Relaxed structures: Bi2O3

Biaxial strain was applied to Bi2O3 in the (001) plane. Positive strain is tensile. The atoms and the rest of the lattice relaxed, so that the only stress is the imposed one.

Bi2O3 (P21/c), relaxed in r2SCAN (VASP):
{"group": "P2_1/c", "cell": {"a": 5.881, "b": 8.18, "c": 7.498, "beta": 112.77}, "sites": [["Bi", "4e", 0.0235, 0.1842, 0.3641], ["Bi", "4e", 0.4595, 0.5428, 0.7232], ["O", "4e", 0.231, 0.5298, 0.9897], ["O", "4e", 0.2651, 0.549, 0.374], ["O", "4e", 0.2775, 0.1993, 0.2083]]}

Bi2O3 (P21/c), +1.5% biaxial strain in the (001) plane, relaxed in r2SCAN (VASP):
{"group": "P2_1/c", "cell": {"a": 5.969, "b": 8.303, "c": 7.477, "beta": 113.37}, "sites": [["Bi", "4e", 0.024, 0.1806, 0.3617], ["Bi", "4e", 0.4584, 0.5402, 0.7227], ["O", "4e", 0.2277, 0.5304, 0.9885], ["O", "4e", 0.2693, 0.5484, 0.3746], ["O", "4e", 0.2757, 0.1949, 0.2076]]}

Bi2O3 (P21/c), +1.5% biaxial strain in the (001) plane, relaxed in PBEsol (Quantum ESPRESSO):
{"group": "P2_1/c", "cell": {"a": 5.95, "b": 8.195, "c": 7.374, "beta": 112.75}, "sites": [["Bi", "4e", 0.022, 0.1858, 0.3668], ["Bi", "4e", 0.46, 0.5414, 0.7245], ["O", "4e", 0.225, 0.5337, 0.9837], ["O", "4e", 0.268, 0.5521, 0.3777], ["O", "4e", 0.2779, 0.2038, 0.2077]]}

Bi2O3 (P21/c), +3% biaxial strain in the (001) plane, relaxed in r2SCAN (VASP):
{"group": "P2_1/c", "cell": {"a": 6.057, "b": 8.426, "c": 7.459, "beta": 113.93}, "sites": [["Bi", "4e", 0.0243, 0.1769, 0.3601], ["Bi", "4e", 0.4572, 0.5374, 0.7222], ["O", "4e", 0.2242, 0.5313, 0.9874], ["O", "4e", 0.2729, 0.1904, 0.2063], ["O", "4e", 0.2738, 0.5486, 0.3753]]}

Bi2O3 (P21/c), +3% biaxial strain in the (001) plane, relaxed in PBEsol (Quantum ESPRESSO):
{"group": "P2_1/c", "cell": {"a": 6.038, "b": 8.317, "c": 7.347, "beta": 113.27}, "sites": [["Bi", "4e", 0.0228, 0.1826, 0.3653], ["Bi", "4e", 0.4595, 0.538, 0.7246], ["O", "4e", 0.2211, 0.5344, 0.9819], ["O", "4e", 0.2724, 0.5528, 0.3782], ["O", "4e", 0.2767, 0.2008, 0.2075]]}

Bi2O3 (P21/c), +4.5% biaxial strain in the (001) plane, relaxed in r2SCAN (VASP):
{"group": "P2_1/c", "cell": {"a": 6.146, "b": 8.549, "c": 7.442, "beta": 114.43}, "sites": [["Bi", "4e", 0.0242, 0.1732, 0.3588], ["Bi", "4e", 0.4563, 0.5346, 0.7217], ["O", "4e", 0.2205, 0.5325, 0.9863], ["O", "4e", 0.2694, 0.1859, 0.2047], ["O", "4e", 0.2784, 0.5497, 0.3761]]}

Bi2O3 (P21/c), +4.5% biaxial strain in the (001) plane, relaxed in PBEsol (Quantum ESPRESSO):
{"group": "P2_1/c", "cell": {"a": 6.126, "b": 8.438, "c": 7.323, "beta": 113.74}, "sites": [["Bi", "4e", 0.0233, 0.1792, 0.3645], ["Bi", "4e", 0.4585, 0.5342, 0.7245], ["O", "4e", 0.2171, 0.5354, 0.9802], ["O", "4e", 0.2739, 0.1973, 0.2062], ["O", "4e", 0.2773, 0.5544, 0.3789]]}

Bi2O3 (P21/c), +4.5% biaxial strain in the (001) plane, other dimensions held, relaxed in r2SCAN (VASP):
{"group": "P2_1/c", "cell": {"a": 6.145, "b": 8.549, "c": 7.548, "beta": 113.66}, "sites": [["Bi", "4e", 0.0246, 0.1715, 0.3581], ["Bi", "4e", 0.4589, 0.5346, 0.7213], ["O", "4e", 0.2239, 0.5304, 0.991], ["O", "4e", 0.2678, 0.1835, 0.2042], ["O", "4e", 0.2777, 0.5515, 0.3761]]}

Bi2O3 (P21/c), +4.5% biaxial strain in the (001) plane, other dimensions held, relaxed in PBEsol (Quantum ESPRESSO):
{"group": "P2_1/c", "cell": {"a": 6.126, "b": 8.438, "c": 7.454, "beta": 113.08}, "sites": [["Bi", "4e", 0.0241, 0.1771, 0.3638], ["Bi", "4e", 0.4603, 0.5337, 0.723], ["O", "4e", 0.2219, 0.5333, 0.9861], ["O", "4e", 0.2708, 0.1948, 0.2044], ["O", "4e", 0.2768, 0.556, 0.3787]]}
